Relaxed structures: IrRhIn2

In IrRhIn2, one Ir atom in 8 was replaced by Co or Au. All runs used one cell of 32 atoms, in which the atoms and the lattice relaxed.

IrRhIn2 (Fm-3m), relaxed in PBEsol:
{"group": "Fm-3m", "cell": {"a": 6.402}, "sites": [["In", "8c", 0.25, 0.25, 0.25], ["Ir", "4b", 0, 0, 0.5], ["Rh", "4a", 0, 0, 0]]}

IrRhIn2 (Fm-3m), relaxed in HSE06:
{"group": "Fm-3m", "cell": {"a": 6.416}, "sites": [["In", "8c", 0.25, 0.25, 0.25], ["Ir", "4b", 0, 0, 0.5], ["Rh", "4a", 0, 0, 0]]}

Co substituting for Ir in IrRhIn2 (Fm-3m), 1 in 8, spin-polarized, relaxed in r2SCAN:
{"group": "Fm-3m", "cell": {"a": 12.844}, "sites": [["Co", "4b", 0, 0, 0.5], ["In", "32f", 0.1239, 0.1239, 0.3761], ["In", "32f", 0.1249, 0.1249, 0.1249], ["Ir", "4a", 0, 0, 0], ["Ir", "24d", 0, 0.25, 0.25], ["Rh", "8c", 0.25, 0.25, 0.25], ["Rh", "24e", 0, 0, 0.2505]]}

Co substituting for Ir in IrRhIn2 (Fm-3m), 1 in 8, spin-polarized, relaxed in PBEsol:
{"group": "Fm-3m", "cell": {"a": 12.778}, "sites": [["Co", "4b", 0, 0, 0.5], ["In", "32f", 0.1232, 0.1232, 0.3768], ["In", "32f", 0.1253, 0.1253, 0.1253], ["Ir", "4a", 0, 0, 0], ["Ir", "24d", 0, 0.25, 0.25], ["Rh", "8c", 0.25, 0.25, 0.25], ["Rh", "24e", 0, 0, 0.2496]]}

Au substituting for Ir in IrRhIn2 (Fm-3m), 1 in 8, relaxed in r2SCAN:
{"group": "Fm-3m", "cell": {"a": 12.903}, "sites": [["Au", "4b", 0, 0, 0.5], ["In", "32f", 0.1242, 0.1242, 0.1242], ["In", "32f", 0.1272, 0.1272, 0.3728], ["Ir", "4a", 0, 0, 0], ["Ir", "24d", 0, 0.25, 0.25], ["Rh", "8c", 0.25, 0.25, 0.25], ["Rh", "24e", 0, 0, 0.2513]]}

Au substituting for Ir in IrRhIn2 (Fm-3m), 1 in 8, relaxed in PBEsol:
{"group": "Fm-3m", "cell": {"a": 12.845}, "sites": [["Au", "4b", 0, 0, 0.5], ["In", "32f", 0.1243, 0.1243, 0.1243], ["In", "32f", 0.127, 0.127, 0.373], ["Ir", "4a", 0, 0, 0], ["Ir", "24d", 0, 0.25, 0.25], ["Rh", "8c", 0.25, 0.25, 0.25], ["Rh", "24e", 0, 0, 0.251]]}

Au substituting for Ir in IrRhIn2 (Fm-3m), 1 in 8, relaxed in HSE06:
{"group": "Fm-3m", "cell": {"a": 12.876}, "sites": [["Au", "4b", 0, 0, 0.5], ["In", "32f", 0.1239, 0.1239, 0.1239], ["In", "32f", 0.1272, 0.1272, 0.3728], ["Ir", "4a", 0, 0, 0], ["Ir", "24d", 0, 0.25, 0.25], ["Rh", "8c", 0.25, 0.25, 0.25], ["Rh", "24e", 0, 0, 0.2512]]}
